Relaxed structures: In3GaSe4

A uniaxial stress strained In3GaSe4 along [11-20]. Positive strain is tensile. The atoms and the rest of the lattice relaxed, so that the only stress is the imposed one.

In3GaSe4 (P3m1), -2% uniaxial strain along [11-20], relaxed in PBE+D3(BJ) (GPAW):
{"group": "Cm", "cell": {"a": 6.886, "b": 3.875, "c": 16.621, "beta": 90.0}, "sites": [["Ga", "2a", 0.4986, 0.5, 0.6669], ["In", "2a", 0.3337, 0, 0.1675], ["In", "2a", 0.334, 0, 0.3346], ["In", "2a", 0.4997, 0.5, 0.8243], ["Se", "2a", 0.0038, 0, 0.0869], ["Se", "2a", 0.0042, 0, 0.4154], ["Se", "2a", 0.3295, 0, 0.9049], ["Se", "2a", 0.3298, 0, 0.5994]]}

In3GaSe4 (P3m1), -1% uniaxial strain along [11-20], relaxed in PBE+D3(BJ) (GPAW):
{"group": "Cm", "cell": {"a": 6.867, "b": 3.915, "c": 16.588, "beta": 90.0}, "sites": [["Ga", "2a", 0.4993, 0.5, 0.3333], ["In", "2a", 0.3335, 0, 0.8327], ["In", "2a", 0.3336, 0, 0.6652], ["In", "2a", 0.4999, 0.5, 0.1755], ["Se", "2a", 0.0019, 0, 0.913], ["Se", "2a", 0.002, 0, 0.5847], ["Se", "2a", 0.3315, 0, 0.0952], ["Se", "2a", 0.3316, 0, 0.4005]]}

In3GaSe4 (P3m1), +1% uniaxial strain along [11-20], relaxed in PBE+D3(BJ) (GPAW):
{"group": "Cm", "cell": {"a": 6.83, "b": 3.994, "c": 16.515, "beta": 90.03}, "sites": [["Ga", "2a", 0.4994, 0.5, 0.6663], ["In", "2a", 0.0001, 0, 0.8249], ["In", "2a", 0.1666, 0.5, 0.3353], ["In", "2a", 0.1669, 0.5, 0.1669], ["Se", "2a", 0.0018, 0, 0.4151], ["Se", "2a", 0.0018, 0, 0.0872], ["Se", "2a", 0.165, 0.5, 0.5996], ["Se", "2a", 0.1651, 0.5, 0.9045]]}

In3GaSe4 (P3m1), +2% uniaxial strain along [11-20], relaxed in PBE+D3(BJ) (GPAW):
{"group": "Cm", "cell": {"a": 6.811, "b": 4.033, "c": 16.476, "beta": 90.01}, "sites": [["Ga", "2a", 0.4972, 0.5, 0.3339], ["In", "2a", 0.1683, 0.5, 0.8333], ["In", "2a", 0.1686, 0.5, 0.6645], ["In", "2a", 0.4985, 0.5, 0.1748], ["Se", "2a", 0.0052, 0, 0.9127], ["Se", "2a", 0.0054, 0, 0.5849], ["Se", "2a", 0.1616, 0.5, 0.0955], ["Se", "2a", 0.1619, 0.5, 0.4003]]}

In3GaSe4 (P3m1), +2% uniaxial strain along [11-20], other dimensions held, relaxed in PBE+D3(BJ) (GPAW):
{"group": "Cm", "cell": {"a": 6.849, "b": 4.033, "c": 16.553, "beta": 90.0}, "sites": [["Ga", "2a", 0.4985, 0.5, 0.6665], ["In", "2a", 0.1673, 0.5, 0.3352], ["In", "2a", 0.1675, 0.5, 0.1669], ["In", "2a", 0.4995, 0.5, 0.825], ["Se", "2a", 0.0033, 0, 0.4142], ["Se", "2a", 0.0034, 0, 0.0881], ["Se", "2a", 0.1635, 0.5, 0.9036], ["Se", "2a", 0.1637, 0.5, 0.6005]]}
